Computed properties of Cs2IrCl3I3 (R3m)

This crystal was modelled from Cs2PtCl3I3 (R3m; itself made from Cs2PtI6 by substitution) by replacing Pt by Ir.

We optimised the atoms and lattice with plane-wave PBE in Quantum ESPRESSO, keeping the symmetry. For comparison we relaxed it with the machine-learned potential SevenNet-l3i5 and PBEsol (VASP).

Computing times, on virtual CPUs of a shared server
Method | k-points | One run
PBE (Quantum ESPRESSO) | 5×5×5 | 2.6 min on 16 CPUs
PBEsol (VASP) | 5×5×5 | not given
r2SCAN (GPAW) | 5×5×5 | not given
SevenNet-l3i5 | n/a | under 1 s on 1 CPU
One run is the wall time to compute the 9-atom cell from scratch, at fixed geometry with those k-points, plus any analysis of its bands, orbitals and charges, which differs between methods.

The density of states is a broadened average over interpolated bands, and can be 20% or more from the value at the Fermi level itself. PBE often misses the gap of magnetic compounds like this one. The formation energy's elemental references include the I2 molecule. The spins were started parallel, and another order may lie lower. A review of the runs doubts the spin moment per atom from PBEsol (VASP), as the smearing may have much effect on the result.

The crystal is trigonal (R3m). Its primitive cell in JSON:
{"lattice_angstrom": [[3.9936, 2.3057, 6.4182], [-3.9936, 2.3057, 6.4182], [0.0, -4.6114, 6.4182]], "species": ["Cl", "Cl", "Cl", "I", "I", "I", "Cs", "Cs", "Ir"], "fractional": [[0.2155, 0.2155, 0.796], [0.2155, 0.796, 0.2155], [0.796, 0.2155, 0.2155], [0.7657, 0.7657, 0.2416], [0.2416, 0.7657, 0.7657], [0.7657, 0.2416, 0.7657], [0.753, 0.753, 0.753], [0.2436, 0.2436, 0.2436], [0.0034, 0.0034, 0.0034]]}

Property | Method and value
Formation energy (eV/atom) | PBE gives −1.051, SevenNet-l3i5 gives −1.070, PBEsol gives −1.095
Spin moment per atom (μB) | PBE gives 0.11, PBEsol gives 0.12
Volume per atom (Å³) | PBE gives 39.40, SevenNet-l3i5 gives 38.97, PBEsol gives 35.06
Density of states at E_F (states/eV per atom) | PBE gives 0.80, PBEsol gives 0.79

It has no band gap in PBE, and the states at the Fermi level are mainly Ir d and I p.

At 0 K, SevenNet-l3i5 finds a vibration that is very soft or unstable.